Relaxed structures: Nb3Pt

In Nb3Pt, one Nb atom in 24 was replaced by Cr or Pb. All runs used one cell of 32 atoms, in which the atoms and the lattice relaxed.

Nb3Pt (Pm-3n), relaxed in optB88-vdW (CP2K):
{"group": "Pm-3n", "cell": {"a": 5.186}, "sites": [["Nb", "6d", 0, 0.25, 0.5], ["Pt", "2a", 0, 0, 0]]}

Cr substituting for Nb in Nb3Pt (Pm-3n), 1 in 24, spin-polarized, relaxed in r2SCAN (our DFT code):
{"group": "I-4m2", "cell": {"a": 10.322, "c": 10.319}, "sites": [["Cr", "2d", 0, 0.5, 0.75], ["Nb", "2a", 0, 0, 0], ["Nb", "2b", 0, 0, 0.5], ["Nb", "2c", 0, 0.5, 0.25], ["Nb", "4e", 0, 0, 0.2501], ["Nb", "4f", 0, 0.5, 0.5006], ["Nb", "16j", 0.1243, 0.2534, 0.6258], ["Nb", "16j", 0.1257, 0.252, 0.125], ["Pt", "8i", 0, 0.2471, 0.3747], ["Pt", "8i", 0, 0.2478, 0.8735]]}

Cr substituting for Nb in Nb3Pt (Pm-3n), 1 in 24, spin-polarized, relaxed in PBEsol (our DFT code):
{"group": "I-4m2", "cell": {"a": 10.243, "c": 10.213}, "sites": [["Cr", "2d", 0, 0.5, 0.75], ["Nb", "2a", 0, 0, 0], ["Nb", "2b", 0, 0, 0.5], ["Nb", "2c", 0, 0.5, 0.25], ["Nb", "4e", 0, 0, 0.2504], ["Nb", "4f", 0, 0.5, 0.5087], ["Nb", "16j", 0.1246, 0.2532, 0.6258], ["Nb", "16j", 0.1253, 0.2514, 0.1254], ["Pt", "8i", 0, 0.2486, 0.3755], ["Pt", "8i", 0, 0.2495, 0.8734]]}

Cr substituting for Nb in Nb3Pt (Pm-3n), 1 in 24, spin-polarized, relaxed in r2SCAN+rVV10 (our DFT code):
{"group": "I-4m2", "cell": {"a": 10.293, "c": 10.289}, "sites": [["Cr", "2d", 0, 0.5, 0.75], ["Nb", "2a", 0, 0, 0], ["Nb", "2b", 0, 0, 0.5], ["Nb", "2c", 0, 0.5, 0.25], ["Nb", "4e", 0, 0, 0.2501], ["Nb", "4f", 0, 0.5, 0.5013], ["Nb", "16j", 0.1244, 0.2533, 0.6258], ["Nb", "16j", 0.1256, 0.2518, 0.1251], ["Pt", "8i", 0, 0.2474, 0.3747], ["Pt", "8i", 0, 0.2482, 0.8735]]}

Cr substituting for Nb in Nb3Pt (Pm-3n), 1 in 24, spin-polarized, relaxed in HSE06 (our DFT code):
{"group": "I-4m2", "cell": {"a": 10.286, "c": 10.299}, "sites": [["Cr", "2a", 0, 0, 0], ["Nb", "2b", 0, 0, 0.5], ["Nb", "2c", 0, 0.5, 0.25], ["Nb", "2d", 0, 0.5, 0.75], ["Nb", "4e", 0, 0, 0.253], ["Nb", "4f", 0, 0.5, 0], ["Nb", "16j", 0.1241, 0.2473, 0.1243], ["Nb", "16j", 0.1263, 0.2485, 0.6249], ["Pt", "8i", 0, 0.2522, 0.3759], ["Pt", "8i", 0, 0.2524, 0.8762]]}

Pb substituting for Nb in Nb3Pt (Pm-3n), 1 in 24, relaxed in r2SCAN (our DFT code):
{"group": "I-4m2", "cell": {"a": 10.358, "c": 10.417}, "sites": [["Nb", "2b", 0, 0, 0.5], ["Nb", "2c", 0, 0.5, 0.25], ["Nb", "2d", 0, 0.5, 0.75], ["Nb", "4e", 0, 0, 0.2625], ["Nb", "4f", 0, 0.5, 0.0014], ["Nb", "16j", 0.1249, 0.2487, 0.1262], ["Nb", "16j", 0.1257, 0.2462, 0.6262], ["Pb", "2a", 0, 0, 0], ["Pt", "8i", 0, 0.2548, 0.3794], ["Pt", "8i", 0, 0.2626, 0.8743]]}

Pb substituting for Nb in Nb3Pt (Pm-3n), 1 in 24, relaxed in PBEsol (our DFT code):
{"group": "I-4m2", "cell": {"a": 10.28, "c": 10.339}, "sites": [["Nb", "2b", 0, 0, 0.5], ["Nb", "2c", 0, 0.5, 0.25], ["Nb", "2d", 0, 0.5, 0.75], ["Nb", "4e", 0, 0, 0.2624], ["Nb", "4f", 0, 0.5, 0.0013], ["Nb", "16j", 0.1248, 0.2488, 0.1262], ["Nb", "16j", 0.1255, 0.2464, 0.6259], ["Pb", "2a", 0, 0, 0], ["Pt", "8i", 0, 0.2548, 0.3787], ["Pt", "8i", 0, 0.2616, 0.8741]]}

Pb substituting for Nb in Nb3Pt (Pm-3n), 1 in 24, relaxed in r2SCAN+rVV10 (our DFT code):
{"group": "I-4m2", "cell": {"a": 10.328, "c": 10.388}, "sites": [["Nb", "2b", 0, 0, 0.5], ["Nb", "2c", 0, 0.5, 0.25], ["Nb", "2d", 0, 0.5, 0.75], ["Nb", "4e", 0, 0, 0.2624], ["Nb", "4f", 0, 0.5, 0.0014], ["Nb", "16j", 0.1249, 0.2486, 0.1262], ["Nb", "16j", 0.1257, 0.2464, 0.6261], ["Pb", "2a", 0, 0, 0], ["Pt", "8i", 0, 0.2546, 0.3793], ["Pt", "8i", 0, 0.262, 0.8744]]}

Pb substituting for Nb in Nb3Pt (Pm-3n), 1 in 24, relaxed in HSE06 (our DFT code):
{"group": "I-4m2", "cell": {"a": 10.316, "c": 10.378}, "sites": [["Nb", "2b", 0, 0, 0.5], ["Nb", "2c", 0, 0.5, 0.25], ["Nb", "2d", 0, 0.5, 0.75], ["Nb", "4e", 0, 0, 0.2625], ["Nb", "4f", 0, 0.5, 0.0014], ["Nb", "16j", 0.1248, 0.2487, 0.1266], ["Nb", "16j", 0.1259, 0.2464, 0.6268], ["Pb", "2a", 0, 0, 0], ["Pt", "8i", 0, 0.2541, 0.3806], ["Pt", "8i", 0, 0.2628, 0.8752]]}

Pb substituting for Nb in Nb3Pt (Pm-3n), 1 in 24, relaxed in optB88-vdW (CP2K):
{"group": "I-4m2", "cell": {"a": 10.396, "c": 10.45}, "sites": [["Nb", "2b", 0, 0, 0.5], ["Nb", "2c", 0, 0.5, 0.25], ["Nb", "2d", 0, 0.5, 0.75], ["Nb", "4e", 0, 0, 0.2623], ["Nb", "4f", 0, 0.5, 0.0013], ["Nb", "16j", 0.1251, 0.2492, 0.1265], ["Nb", "16j", 0.1255, 0.2458, 0.6261], ["Pb", "2a", 0, 0, 0], ["Pt", "8i", 0, 0.2548, 0.3793], ["Pt", "8i", 0, 0.2633, 0.8737]]}
